Relaxed structures: W2Re3S6Se4

Hydrostatic pressure was applied to W2Re3S6Se4. The atoms and the lattice relaxed at each pressure.

W2Re3S6Se4 (Cm), at 2 GPa, relaxed in r2SCAN+D3(BJ) (VASP):
{"group": "Cm", "cell": {"a": 15.432, "b": 3.152, "c": 11.225, "beta": 94.0}, "sites": [["Re", "2a", 0.1125, 0.5, 0.7811], ["Re", "2a", 0.302, 0.5, 0.3955], ["Re", "2a", 0.4872, 0.5, 0.0239], ["S", "2a", 0.0514, 0.5, 0.16], ["S", "2a", 0.084, 0.5, 0.5741], ["S", "2a", 0.2815, 0.5, 0.1832], ["S", "2a", 0.3511, 0, 0.5429], ["S", "2a", 0.3739, 0, 0.9853], ["S", "2a", 0.4504, 0.5, 0.3517], ["Se", "2a", 0.1434, 0, 0.9557], ["Se", "2a", 0.1754, 0, 0.3716], ["Se", "2a", 0.2691, 0.5, 0.7553], ["Se", "2a", 0.4853, 0.5, 0.7934], ["W", "2a", 0.2026, 0, 0.5967], ["W", "2a", 0.4, 0, 0.1995]]}

W2Re3S6Se4 (Cm), at 2 GPa, relaxed in rev-vdW-DF2 (VASP):
{"group": "Cm", "cell": {"a": 15.447, "b": 3.145, "c": 11.237, "beta": 93.84}, "sites": [["Re", "2a", 0.113, 0.5, 0.7799], ["Re", "2a", 0.3024, 0.5, 0.3954], ["Re", "2a", 0.4875, 0.5, 0.0233], ["S", "2a", 0.0522, 0.5, 0.1609], ["S", "2a", 0.082, 0.5, 0.5725], ["S", "2a", 0.2803, 0.5, 0.1824], ["S", "2a", 0.3515, 0, 0.5442], ["S", "2a", 0.3729, 0, 0.9849], ["S", "2a", 0.4517, 0.5, 0.3527], ["Se", "2a", 0.1452, 0, 0.9562], ["Se", "2a", 0.1742, 0, 0.3711], ["Se", "2a", 0.2711, 0.5, 0.7573], ["Se", "2a", 0.4842, 0.5, 0.7915], ["W", "2a", 0.2019, 0, 0.5977], ["W", "2a", 0.3999, 0, 0.2]]}

W2Re3S6Se4 (Cm), at 4 GPa, relaxed in r2SCAN+D3(BJ) (VASP):
{"group": "Cm", "cell": {"a": 15.224, "b": 3.137, "c": 11.124, "beta": 94.78}, "sites": [["Re", "2a", 0.1122, 0.5, 0.7808], ["Re", "2a", 0.3024, 0.5, 0.3963], ["Re", "2a", 0.4868, 0.5, 0.0235], ["S", "2a", 0.053, 0.5, 0.1611], ["S", "2a", 0.0824, 0.5, 0.572], ["S", "2a", 0.2798, 0.5, 0.1822], ["S", "2a", 0.3534, 0, 0.5455], ["S", "2a", 0.3716, 0, 0.9836], ["S", "2a", 0.4524, 0.5, 0.3535], ["Se", "2a", 0.1447, 0, 0.957], ["Se", "2a", 0.1741, 0, 0.3699], ["Se", "2a", 0.2706, 0.5, 0.7573], ["Se", "2a", 0.4836, 0.5, 0.7913], ["W", "2a", 0.2029, 0, 0.5965], ["W", "2a", 0.4001, 0, 0.1997]]}

W2Re3S6Se4 (Cm), at 4 GPa, relaxed in rev-vdW-DF2 (VASP):
{"group": "Cm", "cell": {"a": 15.239, "b": 3.13, "c": 11.135, "beta": 94.64}, "sites": [["Re", "2a", 0.1127, 0.5, 0.7796], ["Re", "2a", 0.3028, 0.5, 0.3964], ["Re", "2a", 0.4872, 0.5, 0.0228], ["S", "2a", 0.0537, 0.5, 0.1619], ["S", "2a", 0.0804, 0.5, 0.5703], ["S", "2a", 0.2786, 0.5, 0.1814], ["S", "2a", 0.3539, 0, 0.5469], ["S", "2a", 0.3706, 0, 0.9833], ["S", "2a", 0.4537, 0.5, 0.3547], ["Se", "2a", 0.1465, 0, 0.9575], ["Se", "2a", 0.1727, 0, 0.3692], ["Se", "2a", 0.2724, 0.5, 0.7592], ["Se", "2a", 0.4825, 0.5, 0.7893], ["W", "2a", 0.2022, 0, 0.5972], ["W", "2a", 0.4, 0, 0.2003]]}

W2Re3S6Se4 (Cm), at 8 GPa, relaxed in r2SCAN+D3(BJ) (VASP):
{"group": "Cm", "cell": {"a": 14.932, "b": 3.111, "c": 10.973, "beta": 95.78}, "sites": [["Re", "2a", 0.1119, 0.5, 0.7802], ["Re", "2a", 0.303, 0.5, 0.3975], ["Re", "2a", 0.4864, 0.5, 0.0228], ["S", "2a", 0.0553, 0.5, 0.1625], ["S", "2a", 0.0799, 0.5, 0.5687], ["S", "2a", 0.2774, 0.5, 0.1806], ["S", "2a", 0.3567, 0, 0.5492], ["S", "2a", 0.3685, 0, 0.9813], ["S", "2a", 0.4552, 0.5, 0.3562], ["Se", "2a", 0.1465, 0, 0.9588], ["Se", "2a", 0.1721, 0, 0.3674], ["Se", "2a", 0.2726, 0.5, 0.7601], ["Se", "2a", 0.4811, 0.5, 0.7883], ["W", "2a", 0.2032, 0, 0.5963], ["W", "2a", 0.4002, 0, 0.2001]]}

W2Re3S6Se4 (Cm), at 8 GPa, relaxed in rev-vdW-DF2 (VASP):
{"group": "Cm", "cell": {"a": 14.949, "b": 3.104, "c": 10.982, "beta": 95.61}, "sites": [["Re", "2a", 0.1122, 0.5, 0.7793], ["Re", "2a", 0.3033, 0.5, 0.3977], ["Re", "2a", 0.4868, 0.5, 0.0222], ["S", "2a", 0.056, 0.5, 0.1634], ["S", "2a", 0.0781, 0.5, 0.5672], ["S", "2a", 0.2762, 0.5, 0.1799], ["S", "2a", 0.3574, 0, 0.5507], ["S", "2a", 0.3675, 0, 0.981], ["S", "2a", 0.4565, 0.5, 0.3574], ["Se", "2a", 0.1483, 0, 0.9595], ["Se", "2a", 0.1707, 0, 0.3665], ["Se", "2a", 0.2742, 0.5, 0.7618], ["Se", "2a", 0.48, 0.5, 0.7863], ["W", "2a", 0.2027, 0, 0.5967], ["W", "2a", 0.4, 0, 0.2007]]}
